Relaxed structures: Zr3RhCu2

Films of Zr3RhCu2 with (100) faces were cut to different thicknesses. Each has the bulk's composition, and bare surfaces. Indices refer to the conventional cell of the ordered crystal (Cmmm). On the cubic axes of the simpler crystal in which Cu and Rh aren't told apart, (100) is of the type {110}. The in-plane lattice was held at the bulk's, and all atoms relaxed.

The (100) surface of Zr3RhCu2 (Cmmm), 4.5 Å film, relaxed in PBEsol (Quantum ESPRESSO):
12
Lattice="13.574 0 0 0 3.3045 0 0 0 15.2662" pbc="T T F"
Zr 0 1.652 6.323
Zr 4.604 1.652 6.44
Zr 8.97 1.652 6.44
Cu 2.341 0 6.779
Cu 11.232 0 6.779
Rh 6.787 0 6.987
Rh 0 0 8.279
Cu 4.445 0 8.487
Cu 9.128 0 8.487
Zr 2.183 1.652 8.827
Zr 11.391 1.652 8.827
Zr 6.787 1.652 8.943

The (100) surface of Zr3RhCu2 (Cmmm), 6.8 Å film, relaxed in PBEsol (Quantum ESPRESSO):
18
Lattice="13.574 0 0 0 3.3045 0 0 0 17.5324" pbc="T T F"
Zr 4.616 1.652 6.431
Zr 8.958 1.652 6.431
Zr 0 1.652 6.612
Cu 2.344 0 6.666
Rh 6.787 0 6.698
Cu 11.23 0 6.666
Rh 0 0 8.766
Cu 4.55 0 8.766
Cu 9.024 0 8.766
Zr 2.362 1.652 8.766
Zr 6.787 1.652 8.766
Zr 11.212 1.652 8.766
Rh 6.787 0 10.834
Cu 2.344 0 10.867
Cu 11.23 0 10.867
Zr 0 1.652 10.921
Zr 4.616 1.652 11.101
Zr 8.958 1.652 11.101

The (100) surface of Zr3RhCu2 (Cmmm), 9.1 Å film, relaxed in PBEsol (Quantum ESPRESSO):
24
Lattice="13.574 0 0 0 3.3045 0 0 0 19.7986" pbc="T T F"
Zr 4.683 1.652 6.41
Zr 8.891 1.652 6.41
Zr 0 1.652 6.483
Cu 2.37 0 6.667
Cu 11.204 0 6.667
Rh 6.787 0 6.819
Rh 0 0 8.521
Cu 4.507 0 8.534
Cu 9.067 0 8.534
Zr 2.314 1.652 8.795
Zr 11.26 1.652 8.795
Zr 6.787 1.652 8.95
Zr 0 1.652 10.848
Zr 4.473 1.652 11.003
Zr 9.101 1.652 11.003
Cu 2.28 0 11.265
Rh 6.787 0 11.277
Cu 11.294 0 11.265
Rh 0 0 12.98
Cu 4.417 0 13.131
Cu 9.157 0 13.131
Zr 6.787 1.652 13.315
Zr 2.104 1.652 13.389
Zr 11.47 1.652 13.389
